Relaxed structures: Rh3In

Films of Rh3In with (100) faces were cut to different thicknesses. Each has the bulk's composition, and bare surfaces. Indices refer to the conventional cell of the ordered crystal (Pmmn). On the hexagonal axes of the simpler crystal in which Rh and In aren't told apart, (100) is of the type {0001}. The in-plane lattice was held at the bulk's, and all atoms relaxed.

Rh3In (Pmmn), relaxed in r2SCAN:
{"group": "Pmmn", "origin": 2, "cell": {"a": 4.543, "b": 5.593, "c": 4.759}, "sites": [["In", "2b", 0.25, 0.75, 0.1633], ["Rh", "2a", 0.25, 0.25, 0.1779], ["Rh", "4e", 0.25, 0.5007, 0.6641]]}

Rh3In (Pmmn), relaxed in PBEsol:
{"group": "Pmmn", "origin": 2, "cell": {"a": 4.516, "b": 5.56, "c": 4.74}, "sites": [["In", "2b", 0.25, 0.75, 0.1621], ["Rh", "2a", 0.25, 0.25, 0.1778], ["Rh", "4e", 0.25, 0.5004, 0.6626]]}

The (100) surface of Rh3In (Pmmn), 4.5 Å film, relaxed in r2SCAN:
8
Lattice="5.5935 0 0 0 4.7585 0 0 0 15.258" pbc="T T F"
In 0 0.801 6.172
Rh 1.474 3.192 6.624
Rh 4.12 3.192 6.624
Rh 2.797 0.74 6.661
Rh 1.323 1.567 8.634
Rh 4.27 1.567 8.634
Rh 0 4.019 8.597
In 2.797 3.957 9.086

The (100) surface of Rh3In (Pmmn), 4.5 Å film, relaxed in PBEsol:
8
Lattice="5.5597 0 0 0 4.7406 0 0 0 15.258" pbc="T T F"
In 0 0.788 6.172
Rh 1.466 3.167 6.629
Rh 4.094 3.167 6.629
Rh 2.78 0.727 6.665
Rh 1.314 1.574 8.629
Rh 4.246 1.574 8.629
Rh 0 4.014 8.593
In 2.78 3.953 9.086

The (100) surface of Rh3In (Pmmn), 6.8 Å film, relaxed in r2SCAN:
12
Lattice="5.5935 0 0 0 4.7585 0 0 0 17.5159" pbc="T T F"
In 0 0.788 6.255
Rh 2.797 0.819 6.612
Rh 1.428 3.178 6.59
Rh 4.165 3.178 6.59
Rh 1.338 1.564 8.758
Rh 4.255 1.564 8.758
Rh 0 3.948 8.758
In 2.797 3.952 8.758
Rh 2.797 0.819 10.904
Rh 1.428 3.178 10.926
Rh 4.165 3.178 10.926
In 0 0.788 11.261

The (100) surface of Rh3In (Pmmn), 6.8 Å film, relaxed in PBEsol:
12
Lattice="5.5597 0 0 0 4.7406 0 0 0 17.5159" pbc="T T F"
In 0 0.782 6.264
Rh 2.78 0.816 6.62
Rh 1.421 3.161 6.601
Rh 4.138 3.161 6.601
Rh 1.33 1.565 8.758
Rh 4.23 1.565 8.758
Rh 0 3.938 8.758
In 2.78 3.945 8.758
Rh 2.78 0.816 10.895
Rh 1.421 3.161 10.915
Rh 4.138 3.161 10.915
In 0 0.782 11.252

The (100) surface of Rh3In (Pmmn), 9.0 Å film, relaxed in r2SCAN:
16
Lattice="5.5935 0 0 0 4.7585 0 0 0 19.7739" pbc="T T F"
In 0 0.789 6.291
Rh 2.797 0.774 6.583
Rh 1.442 3.178 6.575
Rh 4.152 3.178 6.575
Rh 1.398 1.588 8.718
Rh 4.196 1.588 8.718
Rh 0 3.911 8.725
In 2.797 3.969 8.826
In 0 0.79 10.948
Rh 2.797 0.847 11.049
Rh 1.399 3.171 11.056
Rh 4.194 3.171 11.056
Rh 1.355 1.58 13.199
Rh 4.238 1.58 13.199
Rh 0 3.984 13.191
In 2.797 3.97 13.483

The (100) surface of Rh3In (Pmmn), 9.0 Å film, relaxed in PBEsol:
16
Lattice="5.5597 0 0 0 4.7406 0 0 0 19.7739" pbc="T T F"
In 0 0.79 6.307
Rh 2.78 0.786 6.605
Rh 1.434 3.169 6.592
Rh 4.126 3.169 6.592
Rh 1.384 1.596 8.729
Rh 4.175 1.596 8.729
Rh 0 3.903 8.737
In 2.78 3.966 8.828
In 0 0.775 10.946
Rh 2.78 0.838 11.037
Rh 1.395 3.145 11.045
Rh 4.164 3.145 11.045
Rh 1.346 1.571 13.182
Rh 4.214 1.571 13.182
Rh 0 3.955 13.169
In 2.78 3.951 13.467
